Relaxed structures: LaLuAl2O6

In LaLuAl2O6, every Al atom was replaced by Sc, Ti or Ga. Each began in the structure of LaLuAl2O6, and the atoms and the lattice relaxed within its symmetry.

LaLuTi2O6 (P4/mmm), unstable to distortion according to a learned potential, relaxed in PBE (VASP):
{"group": "P4/mmm", "cell": {"a": 5.536, "c": 3.892}, "sites": [["La", "1b", 0, 0, 0.5], ["Lu", "1d", 0.5, 0.5, 0.5], ["O", "2e", 0, 0.5, 0.5], ["O", "4j", 0.257, 0.257, 0], ["Ti", "2f", 0, 0.5, 0]]}

LaLuGa2O6 (P4/mmm), unstable to distortion according to a learned potential, relaxed in PBE (VASP):
{"group": "P4/mmm", "cell": {"a": 5.468, "c": 3.85}, "sites": [["Ga", "2f", 0, 0.5, 0], ["La", "1b", 0, 0, 0.5], ["Lu", "1d", 0.5, 0.5, 0.5], ["O", "2e", 0, 0.5, 0.5], ["O", "4j", 0.2572, 0.2572, 0]]}

LaLuTi2O6 (P4/mmm), held on the lattice of LaLuAl2O6, relaxed in PBE (VASP):
{"group": "P4/mmm", "cell": {"a": 5.304, "c": 3.733}, "sites": [["La", "1b", 0, 0, 0.5], ["Lu", "1d", 0.5, 0.5, 0.5], ["O", "2e", 0, 0.5, 0.5], ["O", "4j", 0.2586, 0.2586, 0], ["Ti", "2f", 0, 0.5, 0]]}
